Tetragonal Co6IrPt from first principles

This crystal was derived from Rh3Pt (I4/mmm) by making a 1 + 1 superlattice of Pt and Ir (001) planes, then replacing Rh by Co.

VASP relaxed the cell in r2SCAN, with PBE PAW potentials (Co, Ir, Pt), a 450 eV cutoff, Gaussian smearing of 0.1 eV. That geometry also served for TM (VASP). A copy was also relaxed with PBEsol (VASP) and the machine-learned potential SevenNet-l3i5.

Computing times, on virtual CPUs of a shared Intel Xeon server
Method | k-points | One run
r2SCAN (VASP) | 10×10×5 | not given
PBEsol (VASP) | 10×10×5 | not given
TM (VASP) | 10×10×5 | not given
SevenNet-l3i5 | n/a | under 1 s on 1 CPU
PBEsol+DMFT (w2dynamics) | 12×12×6 | 22 min on 8 CPUs
One run is the wall time to compute the 8-atom cell from scratch, at fixed geometry with those k-points, plus any analysis of its bands, orbitals and charges, which differs between methods. DMFT's k-points and times are for primitive cells, which can have fewer atoms, and one run covers its bands and all the iterations of its loop.

r2SCAN tends to overstate a metal's moments. TM is Tao and Mo's meta-GGA, which comes from an expansion of the density matrix. The density of states is a broadened average over interpolated bands, and can be 20% or more from the value at the Fermi level itself. Bulk Co6IrPt was computed with parallel spins. At its relaxed geometry under PBEsol, the lower of two antiparallel starts ends about 35 meV per magnetic atom higher, and no other order was tried. That test may not hold for r2SCAN, which finds much larger moments.

{"space_group": "P4/mmm (No. 123)", "abc_angstrom": [3.65, 3.65, 7.285], "angles": [90, 90, 90], "sites": [["Co", "1a", 0, 0, 0], ["Co", "1d", 0.5, 0.5, 0.5], ["Co", "4i", 0, 0.5, 0.2461], ["Ir", "1c", 0.5, 0.5, 0], ["Pt", "1b", 0, 0, 0.5]]}

At 0 K, SevenNet-l3i5 finds it unstable, with imaginary vibration in a supercell of 32 atoms (down to 41i cm⁻¹).

Property | r2SCAN | PBEsol | SevenNet-l3i5 | TM
Formation energy (eV/atom) | −0.047 | 0.013 | 0.003 | n/a
Spin moment per atom (μB) | 1.64 | 1.24 | n/a | 1.51
Volume per atom (Å³) | 12.13 | 11.50 | 11.73 | n/a
Bulk modulus (GPa) | n/a | n/a | 217 | n/a
Density of states at E_F (states/eV per atom) | 0.74 | 1.50 | n/a | 1.16

It has no band gap in r2SCAN, and the states at the Fermi level are mainly Co d. Dynamical mean-field theory (PBEsol+DMFT in w2dynamics; U = 7.3 eV and J = 0.88 eV on Co d) describes the paramagnet at 600 K. Such results depend on U and J. The paramagnet is a metal whose quasiparticles are damped, so its mass enhancement is rough. It has a mass enhancement of 2.3 and unscreened d moments of up to 1.1 μB.